InAsS (C2/m)

This crystal was derived from InSbS (C2/m) by replacing Sb by As.

Method
VASP relaxed the cell in r2SCAN+D3(BJ), with PBE PAW potentials (S, As, In_d), a 450 eV cutoff, Gaussian smearing of 0.02 eV. A copy was also relaxed with the hybrid HSE06+D3(BJ) (VASP) and rev-vdW-DF2 (VASP).

Computing times, on virtual CPUs of a shared Intel Xeon server
Method | k-points | One run
r2SCAN+D3(BJ) (VASP) | 6×6×3 | not given
r2SCAN+D3(BJ) (GPAW) | 6×6×3 | 4.4 min on 2 CPUs
rev-vdW-DF2 (VASP) | 6×6×3 | not given
r2SCAN (GPAW) | 6×6×3 | 5.4 min on 2 CPUs
TASK (GPAW) | 6×6×3 | 3.9 min on 2 CPUs
M08-SO (VASP) | 4×4×2 | not given
HSE06+D3(BJ) (VASP) | 4×4×2 | not given
One run is the wall time to compute the 6-atom cell from scratch, at fixed geometry with those k-points, plus any analysis of its bands, orbitals and charges, which differs between methods. Semilocal runs correct the energies, forces and stresses of HSE06+D3(BJ) (VASP) for a coarse k-mesh, and a single run's time leaves them out.

The formation energy's elemental references include the S8 molecule. HSE06+D3(BJ) (VASP): In tests on layered crystals, this functional made a layer's own lattice about 1% too small, and put the layers about 3% too close. The HSE06+D3(BJ) k-mesh is coarse, which can put its gap about 0.05 eV off.

Structure
The crystal is monoclinic (C2/m). Its primitive cell in extended XYZ format, in Å:
6
Lattice="5.9828 -1.8767 0.005 5.9828 1.8767 0.005 -2.9833 0 7.0518" pbc="T T T"
S 4.375 0 0.838
S 4.607 0 6.223
In 1.78 0 0.831
In 7.202 0 6.231
As 0.712 0 3.195
As 8.27 0 3.866

Properties
Property | Method and value
Band gap (eV) | r2SCAN+D3(BJ) gives 1.26, HSE06+D3(BJ) gives 1.64, rev-vdW-DF2 gives 0.87
Formation energy (eV/atom) | r2SCAN+D3(BJ) gives −0.465, HSE06+D3(BJ) gives −0.403, rev-vdW-DF2 gives −0.351
Volume per atom (Å³) | r2SCAN+D3(BJ) gives 26.40, HSE06+D3(BJ) gives 24.76, rev-vdW-DF2 gives 26.38
Bulk modulus (GPa) | r2SCAN+D3(BJ) gives 21, rev-vdW-DF2 gives 21

In r2SCAN+D3(BJ) the gap is indirect; the valence edge is mainly As p. M08-SO typically makes a semiconductor's gap 1.7 eV too wide. The hybrid M08-SO in the program VASP disagrees on the band gap, giving 3.36 eV. The machine-learned potential MACE-MPA-0+D3(BJ) has no result, as it relaxes the crystal to another structure.

Stability
At 0 K, rev-vdW-DF2 finds no imaginary vibration at the zone centre.